Relaxed structures: GeSi3

In GeSi3, every Ge atom was replaced by C or Sn. Each began in the structure of GeSi3, and the atoms and the lattice relaxed within its symmetry.

GeSi3 (P-4m2), relaxed in LDA (VASP):
{"group": "P-4m2", "cell": {"a": 3.86, "c": 5.455}, "sites": [["Ge", "1c", 0.5, 0.5, 0.5], ["Si", "1a", 0, 0, 0], ["Si", "2g", 0, 0.5, 0.7546]]}

CSi3 (P-4m2), relaxed in LDA (VASP):
{"group": "P-4m2", "cell": {"a": 3.396, "c": 4.99}, "sites": [["C", "1c", 0.5, 0.5, 0.5], ["Si", "1a", 0, 0, 0], ["Si", "2g", 0, 0.5, 0.6999]]}

SnSi3 (P-4m2), held on the lattice of GeSi3, relaxed in LDA (VASP):
{"group": "P-4m2", "cell": {"a": 3.861, "c": 5.453}, "sites": [["Si", "1a", 0, 0, 0], ["Si", "2g", 0, 0.5, 0.7764], ["Sn", "1c", 0.5, 0.5, 0.5]]}
